Computed properties of Y2ScRh3 (Cmmm)

The starting structure is a calculated one from the Alexandria database (agm005709538).

Our DFT code relaxed the cell in r2SCAN, with our DFT code's soft PAW datasets, plane waves to 500 eV, Gaussian smearing of 0.1 eV. That geometry also served for the hybrid HISS (our DFT code). A copy was also relaxed with PBEsol (our DFT code) and the machine-learned potential PET-OMat-S.

Computing times, on virtual CPUs of a shared AMD EPYC server
Method | k-points | One run
r2SCAN (our DFT code) | 8×8×11 | 59 s on 1 CPU
r2SCAN (VASP) | 8×8×11 | not given
PBEsol (our DFT code) | 8×8×11 | 48 s on 1 CPU
r2SCAN+SOC (our DFT code) | 8×8×11 | 1.7 min on 2 CPUs
HSE06 (our DFT code) | 8×8×10 | 1.9 min on 8 CPUs
HISS (our DFT code) | 8×8×10 | 89 s on 8 CPUs
PET-OMat-S | n/a | under 1 s on 1 CPU
One run is the wall time to compute the 6-atom cell from scratch, at fixed geometry with those k-points, plus any analysis of its bands, orbitals and charges, which differs between methods.

HISS tends to make a metal's bands too wide and its moments too large, so a GGA is often nearer to measurement. HISS is a doubly range-separated hybrid on PBE, with exact exchange only at middle range. The density of states is a broadened average over interpolated bands, and can be 20% or more from the value at the Fermi level itself.

data_Y2ScRh3
_symmetry_space_group_name_H-M 'Cmmm'
_symmetry_Int_Tables_number 65
_cell_length_a 4.74
_cell_length_b 14.196
_cell_length_c 3.355
_cell_angle_alpha 90
_cell_angle_beta 90
_cell_angle_gamma 90
loop_
_atom_site_label
_atom_site_fract_x
_atom_site_fract_y
_atom_site_fract_z
Sc1 0 0 0
Y1 0 0.3354 0
Rh1 0 0.5 0.5
Rh2 0 0.1589 0.5

Property | r2SCAN | PBEsol | PET-OMat-S | HISS
Formation energy (eV/atom) | −0.932 | −0.843 | −0.868 | n/a
Volume per atom (Å³) | 18.81 | 18.31 | 19.11 | n/a
Bulk modulus (GPa) | n/a | 130 | 114 | n/a
Density of states at E_F (states/eV per atom) | 0.37 | 0.40 | n/a | 0.28
Highest phonon at Γ (cm⁻¹) | n/a | 238 | 228 | n/a

It has no band gap in r2SCAN. It has none in HSE06 or HISS either. With 11×11×14 k-points in place of 8×8×11, r2SCAN gives a density of states at E_F of 0.42 states/eV per atom.

At 0 K, PBEsol finds no imaginary vibration at the zone centre.